Relaxed structures: HfTaC2

The amount of W in HfTaC2 was varied, by putting it in place of one Ta atom in cells of 28 and 16 atoms. In each cell the atoms and the lattice relaxed.

HfTaC2 (R-3m), relaxed in rev-vdW-DF2 (CP2K):
{"group": "R-3m", "cell": {"a": 3.196, "c": 15.702}, "sites": [["C", "6c", 0, 0, 0.2469], ["Hf", "3a", 0, 0, 0], ["Ta", "3b", 0, 0, 0.5]]}

W substituting for Ta in HfTaC2 (R-3m), 14.3% W, relaxed in r2SCAN (VASP):
{"group": "R-3", "cell": {"a": 8.469, "c": 15.754}, "sites": [["C", "6c", 0, 0, 0.253], ["C", "18f", 0.0469, 0.81, 0.9196], ["C", "18f", 0.047, 0.8088, 0.4136], ["Hf", "3b", 0, 0, 0.5], ["Hf", "18f", 0.0467, 0.809, 0.1666], ["Ta", "18f", 0.0487, 0.8089, 0.6668], ["W", "3a", 0, 0, 0]]}

W substituting for Ta in HfTaC2 (R-3m), 14.3% W, relaxed in PBEsol (Quantum ESPRESSO):
{"group": "R-3", "cell": {"a": 8.421, "c": 15.667}, "sites": [["C", "6c", 0, 0, 0.2468], ["C", "18f", 0.0468, 0.2365, 0.42], ["C", "18f", 0.0473, 0.2383, 0.9133], ["Hf", "3a", 0, 0, 0], ["Hf", "18f", 0.0467, 0.2378, 0.6667], ["Ta", "18f", 0.0484, 0.2393, 0.1667], ["W", "3b", 0, 0, 0.5]]}

W substituting for Ta in HfTaC2 (R-3m), 14.3% W, relaxed in rev-vdW-DF2 (CP2K):
{"group": "R-3", "cell": {"a": 8.435, "c": 15.683}, "sites": [["C", "6c", 0, 0, 0.2469], ["C", "18f", 0.0469, 0.2367, 0.4198], ["C", "18f", 0.0472, 0.2383, 0.9135], ["Hf", "3a", 0, 0, 0], ["Hf", "18f", 0.0467, 0.2378, 0.6667], ["Ta", "18f", 0.0484, 0.2394, 0.1667], ["W", "3b", 0, 0, 0.5]]}

W substituting for Ta in HfTaC2 (R-3m), 25% W, relaxed in r2SCAN (VASP):
{"group": "R-3m", "cell": {"a": 6.392, "c": 15.73}, "sites": [["C", "6c", 0, 0, 0.2528], ["C", "18h", 0.0015, 0.5007, 0.7468], ["Hf", "3b", 0, 0, 0.5], ["Hf", "9d", 0, 0.5, 0.5], ["Ta", "9e", 0, 0.5, 0], ["W", "3a", 0, 0, 0]]}

W substituting for Ta in HfTaC2 (R-3m), 25% W, relaxed in PBEsol (Quantum ESPRESSO):
{"group": "R-3m", "cell": {"a": 6.355, "c": 15.648}, "sites": [["C", "6c", 0, 0, 0.2469], ["C", "18h", 0.0018, 0.5009, 0.2464], ["Hf", "3a", 0, 0, 0], ["Hf", "9e", 0, 0.5, 0], ["Ta", "9d", 0, 0.5, 0.5], ["W", "3b", 0, 0, 0.5]]}

W substituting for Ta in HfTaC2 (R-3m), 25% W, relaxed in rev-vdW-DF2 (CP2K):
{"group": "R-3m", "cell": {"a": 6.366, "c": 15.662}, "sites": [["C", "6c", 0, 0, 0.247], ["C", "18h", 0.0016, 0.5008, 0.2466], ["Hf", "3a", 0, 0, 0], ["Hf", "9e", 0, 0.5, 0], ["Ta", "9d", 0, 0.5, 0.5], ["W", "3b", 0, 0, 0.5]]}
